Relaxed structures: CuAlMo2O8

In CuAlMo2O8, every O atom was replaced by S or Se. Each began in the structure of CuAlMo2O8, and the atoms and the lattice relaxed within its symmetry.

CuAlMo2O8 (P2), relaxed in PBEsol (GPAW):
{"group": "P2", "cell": {"a": 4.535, "b": 5.562, "c": 4.862, "beta": 90.15}, "sites": [["Al", "1b", 0, 0.6594, 0.5], ["Cu", "1a", 0, 0.3319, 0], ["Mo", "1c", 0.5, 0.8206, 0], ["Mo", "1d", 0.5, 0.1809, 0.5], ["O", "2e", 0.2353, 0.3895, 0.3603], ["O", "2e", 0.2367, 0.6301, 0.8278], ["O", "2e", 0.2603, 0.8772, 0.3252], ["O", "2e", 0.2898, 0.1068, 0.8203]]}

CuAlMo2O8 (P2), relaxed in PBE (VASP):
{"group": "P2", "cell": {"a": 4.586, "b": 5.64, "c": 4.913, "beta": 90.28}, "sites": [["Al", "1b", 0, 0.6602, 0.5], ["Cu", "1a", 0, 0.3303, 0], ["Mo", "1c", 0.5, 0.8208, 0], ["Mo", "1d", 0.5, 0.1821, 0.5], ["O", "2e", 0.2346, 0.3895, 0.3613], ["O", "2e", 0.2369, 0.6324, 0.8256], ["O", "2e", 0.2597, 0.8746, 0.3242], ["O", "2e", 0.2928, 0.1069, 0.8194]]}

CuAlMo2S8 (P2), unstable to distortion according to a learned potential, relaxed in PBEsol (GPAW):
{"group": "P2", "cell": {"a": 5.161, "b": 6.738, "c": 5.792, "beta": 92.25}, "sites": [["Al", "1b", 0, 0.6165, 0.5], ["Cu", "1a", 0, 0.3768, 0], ["Mo", "1c", 0.5, 0.8971, 0], ["Mo", "1d", 0.5, 0.1128, 0.5], ["S", "2e", 0.2088, 0.1078, 0.8097], ["S", "2e", 0.2106, 0.8912, 0.3116], ["S", "2e", 0.2733, 0.3865, 0.3198], ["S", "2e", 0.2826, 0.6129, 0.8211]]}

CuAlMo2S8 (P2), unstable to distortion according to a learned potential, relaxed in PBE (VASP):
{"group": "P2", "cell": {"a": 5.269, "b": 6.874, "c": 5.861, "beta": 92.41}, "sites": [["Al", "1b", 0, 0.6189, 0.5], ["Cu", "1a", 0, 0.3749, 0], ["Mo", "1c", 0.5, 0.8941, 0], ["Mo", "1d", 0.5, 0.1179, 0.5], ["S", "2e", 0.2188, 0.1075, 0.8131], ["S", "2e", 0.2223, 0.8894, 0.3161], ["S", "2e", 0.2635, 0.3836, 0.3259], ["S", "2e", 0.2725, 0.6167, 0.8235]]}

CuAlMo2Se8 (P2), unstable to distortion according to a learned potential, relaxed in PBEsol (GPAW):
{"group": "P2", "cell": {"a": 5.495, "b": 7.088, "c": 6.062, "beta": 92.39}, "sites": [["Al", "1b", 0, 0.6083, 0.5], ["Cu", "1a", 0, 0.3833, 0], ["Mo", "1c", 0.5, 0.9047, 0], ["Mo", "1d", 0.5, 0.1056, 0.5], ["Se", "2e", 0.2074, 0.1125, 0.8077], ["Se", "2e", 0.2117, 0.8878, 0.3103], ["Se", "2e", 0.2804, 0.3861, 0.3155], ["Se", "2e", 0.2872, 0.6126, 0.8211]]}

CuAlMo2Se8 (P2), unstable to distortion according to a learned potential, relaxed in PBE (VASP):
{"group": "P2", "cell": {"a": 5.593, "b": 7.234, "c": 6.151, "beta": 92.65}, "sites": [["Al", "1b", 0, 0.6084, 0.5], ["Cu", "1a", 0, 0.3827, 0], ["Mo", "1c", 0.5, 0.9043, 0], ["Mo", "1d", 0.5, 0.1067, 0.5], ["Se", "2e", 0.2131, 0.1113, 0.8089], ["Se", "2e", 0.2181, 0.8879, 0.3121], ["Se", "2e", 0.2749, 0.3857, 0.3187], ["Se", "2e", 0.2829, 0.614, 0.8213]]}
